Monoclinic LiSiTaO5 from first principles

LiSiTaO5 was modelled from LiGeTaO5 (C2/c) by replacing Ge by Si.

Method
Structure relaxed by PBEsol in the program VASP. Also run on that structure: the hybrid HSE06@PBE (GPAW). Relaxed separately: the machine-learned potential SevenNet-l3i5.

Computing times, on virtual CPUs of a shared server
Method | k-points | One run
PBEsol (VASP) | 5×5×4 | not given
HSE06@PBE (GPAW) | 3×3×2 | 3.3 min on 4 CPUs
SevenNet-l3i5 | n/a | 1.3 s on 1 CPU
One run is the wall time to compute the 16-atom cell from scratch, at fixed geometry with those k-points, plus any analysis of its bands, orbitals and charges, which differs between methods.

The HSE06@PBE k-mesh misses a band edge, which was reached by a step of 0.16 eV along the PBEsol bands.

Structure
data_LiSiTaO5
_symmetry_space_group_name_H-M 'C2/c'
_symmetry_Int_Tables_number 15
_cell_length_a 7.44
_cell_length_b 7.97
_cell_length_c 7.438
_cell_angle_alpha 90
_cell_angle_beta 119.16
_cell_angle_gamma 90
loop_
_atom_site_label
_atom_site_fract_x
_atom_site_fract_y
_atom_site_fract_z
Li1 0 0.6841 0.25
O1 0.0135 0.2386 0.0778
O2 0.3062 0.0115 0.6458
O3 0 0.0753 0.75
Si1 0 0.3577 0.25
Ta1 0 0 0

Li has 3 O at 1.92 to 2.00 Å; Ta has 6 O at 1.95 to 1.99 Å; Si has 4 O at 1.64 Å.

Properties
Property | PBEsol | HSE06@PBE | SevenNet-l3i5
Band gap (eV) | 3.79 | 5.74 | n/a
Formation energy (eV/atom) | −2.832 | n/a | −2.754
Volume per atom (Å³) | 12.04 | n/a | 12.35
Harmonic-mean electron mass (m_e) | 1.091 | n/a | n/a

In PBEsol the gap is direct; the valence edge is mainly O p; the conduction edge is mainly Ta d.

Experiment
A sample of this composition has been made, with a cell that fits P21/c (Genkina and Mill', 1992).

Stability
At 0 K, SevenNet-l3i5 finds it unstable, with imaginary vibration at the zone centre (down to 156i cm⁻¹).